Relaxed structures: InGaN2

In InGaN2, every N atom was replaced by P, As or Sb. Each began in the structure of InGaN2, and the atoms and the lattice relaxed within its symmetry.

InGaAs2 (P3m1), relaxed in PBE (VASP):
{"group": "P3m1", "cell": {"a": 4.211, "c": 13.916}, "sites": [["As", "1a", 0, 0, 0.0639], ["As", "1a", 0, 0, 0.5627], ["As", "1c", "2/3", "1/3", 0.3266], ["As", "1c", "2/3", "1/3", 0.7997], ["Ga", "1a", 0, 0, 0.7431], ["Ga", "1c", "2/3", "1/3", 0.5061], ["In", "1a", 0, 0, 0.2555], ["In", "1c", "2/3", "1/3", 0.9925]]}

InGaSb2 (P3m1), relaxed in PBE (VASP):
{"group": "P3m1", "cell": {"a": 4.535, "c": 14.947}, "sites": [["Ga", "1a", 0, 0, 0.7443], ["Ga", "1c", "2/3", "1/3", 0.5067], ["In", "1a", 0, 0, 0.2547], ["In", "1c", "2/3", "1/3", 0.9925], ["Sb", "1a", 0, 0, 0.0634], ["Sb", "1a", 0, 0, 0.5625], ["Sb", "1c", "2/3", "1/3", 0.3255], ["Sb", "1c", "2/3", "1/3", 0.8004]]}
